Magnetic moments of Ca2MnF6 (Cmce)

The starting structure is that of Ba2CuF6 (Cmce), with Cu replaced by Mn, and Ba replaced by Ca.

VASP relaxed the atoms and the lattice in PBE+U, with PBE PAW potentials (F, Ca_pv, Mn_pv), a 520 eV cutoff, Gaussian smearing of 0.05 eV, U = 3.9 eV on Mn d and 4×4×4 k-points along the computed cell's own vectors. r2SCAN was run once at that geometry, with no U, from the same starting spins. The spins are collinear and spin–orbit coupling is left out, so no moment has an orbital part. An atom's moment is the part within a sphere round it, so the atoms' moments needn't add up to the cell's. In a test, such moments on V to Ni lay typically 0.2 to 0.4 μB from measured ordered moments. In a test, a search of spin orders like the one below ended with antiparallel spins for three in four known antiferromagnets, and with parallel ones for seven in eight ferromagnets.

Computing times, on virtual CPUs of a shared server
Method | k-points | Work | Runs | Total CPU time
PBE+U (VASP) | 4×4×4 | 1 cell of 18 atoms, relaxed | 5 | 2.1 h
r2SCAN (VASP) | 4×4×4 | 1 cell of 18 atoms, fixed geometry | 1 | 65 min
A total includes any relaxation, mostly from another method's geometry, and further runs for band edges, spin states, other properties or references, whose cells and meshes can differ.

A machine-learned potential finds that the relaxed structure, once disturbed, distorts and gains about 126 meV per atom or more. The PBE+U formation energy is against the pure elements, each relaxed by the same method but with no U on Mn. It includes the fitted corrections of Wang et al. (2021) that the Materials Project uses: −0.462 eV for each F and −1.668 eV for each Mn. In a test on known compounds, such values lay typically 0.05 eV per atom from measured enthalpies, and over 0.18 in one case of ten. It doesn't show whether the crystal is stable against other compounds.

The crystal is orthorhombic (Cmce). Its 18-atom cell in fractional coordinates:
a, b, c = 7.991, 7.991, 5.659 Å; α, β, γ = 90°, 90°, 41.47°
F 0.6359 0.6359 0.5
F 0.8641 0.8641 0
F 0.3641 0.3641 0.5
F 0.1359 0.1359 0
F 0.159 0.841 0.3409
F 0.341 0.659 0.8409
F 0.9994 0.5006 0.75
F 0.5006 0.9994 0.25
F 0.0006 0.4994 0.25
F 0.4994 0.0006 0.75
F 0.841 0.159 0.6591
F 0.659 0.341 0.1591
Ca 0.8314 0.8314 0.5
Ca 0.6686 0.6686 0
Ca 0.1686 0.1686 0.5
Ca 0.3314 0.3314 0
Mn 0.5 0.5 0.5
Mn 0 0 0

Spin moments in μB, in the same order of atoms:
PBE+U: 0.03 −0.03 0.03 −0.03 0.00 0.00 0.00 0.00 0.00 0.00 0.00 0.00 0.00 0.00 0.00 0.00 4.65 −4.65
r2SCAN: 0.04 −0.04 0.04 −0.04 0.00 0.00 0.00 0.00 0.00 0.00 0.00 0.00 0.00 0.00 0.00 0.00 4.58 −4.58

Property | Method and value
Net spin moment of the 18-atom cell | PBE+U gives 0.00 μB, r2SCAN gives 0.00 μB
Formation energy | PBE+U gives −3.646 eV/atom
Volume | PBE+U gives 13.29 Å³ per atom

In PBE+U the state given has antiparallel spins that cancel, and a gap at the computed k-points. Its spins started with sizes of 5 μB on Mn. The crystal was first relaxed from a start with parallel spins, and one other pattern of signs was then tried at that geometry. That lay 15 meV per atom of Mn below the first state, so it was relaxed in its turn and is the one given. The first had parallel spins, with a net moment of 10.00 μB for this cell. An order that wasn't tried may lie lower. The relaxation kept the symmetry of the atoms and their starting spins. Any distortions of under 0.02 Å were then averaged out.